Relaxed structures: Y2BiSbO7

Shear strain was applied to Y2BiSbO7 between [001] and [010]. The strain is the decrease of the right angle between them, in hundredths of a radian. Indices refer to the conventional cell of the ordered crystal (Imma). Only the atoms relaxed in the strained cells.

Y2BiSbO7 (Imma), +1.8% shear strain between [001] and [010], relaxed in PBE (VASP):
{"group": "C2/m", "cell": {"a": 13.144, "b": 7.506, "c": 7.653, "beta": 124.57}, "sites": [["Bi", "4e", 0.25, 0.25, 0], ["O", "4i", 0.0537, 0.5, 0.8032], ["O", "4i", 0.1224, 0, 0.8715], ["O", "4i", 0.1366, 0, 0.3867], ["O", "8j", 0.1226, 0.3018, 0.6018], ["O", "8j", 0.1229, 0.302, 0.145], ["Sb", "2b", 0, 0.5, 0], ["Sb", "2d", 0, 0.5, 0.5], ["Y", "2a", 0, 0, 0], ["Y", "2c", 0, 0, 0.5], ["Y", "4f", 0.25, 0.25, 0.5]]}

Y2BiSbO7 (Imma), +3.6% shear strain between [001] and [010], relaxed in PBE (VASP):
{"group": "C2/m", "cell": {"a": 13.032, "b": 7.506, "c": 7.654, "beta": 123.88}, "sites": [["Bi", "4e", 0.25, 0.25, 0], ["O", "4i", 0.054, 0.5, 0.8031], ["O", "4i", 0.1225, 0, 0.8705], ["O", "4i", 0.1368, 0, 0.3869], ["O", "8j", 0.1224, 0.3015, 0.6022], ["O", "8j", 0.1229, 0.302, 0.1457], ["Sb", "2b", 0, 0.5, 0], ["Sb", "2d", 0, 0.5, 0.5], ["Y", "2a", 0, 0, 0], ["Y", "2c", 0, 0, 0.5], ["Y", "4f", 0.25, 0.25, 0.5]]}

Y2BiSbO7 (Imma), +5.4% shear strain between [001] and [010], relaxed in PBE (VASP):
{"group": "C2/m", "cell": {"a": 12.92, "b": 7.506, "c": 7.655, "beta": 123.18}, "sites": [["Bi", "4e", 0.25, 0.25, 0], ["O", "4i", 0.0546, 0.5, 0.8032], ["O", "4i", 0.1226, 0, 0.8696], ["O", "4i", 0.1371, 0, 0.3872], ["O", "8j", 0.122, 0.3013, 0.6024], ["O", "8j", 0.1228, 0.3019, 0.1464], ["Sb", "2b", 0, 0.5, 0], ["Sb", "2d", 0, 0.5, 0.5], ["Y", "2a", 0, 0, 0], ["Y", "2c", 0, 0, 0.5], ["Y", "4f", 0.25, 0.25, 0.5]]}
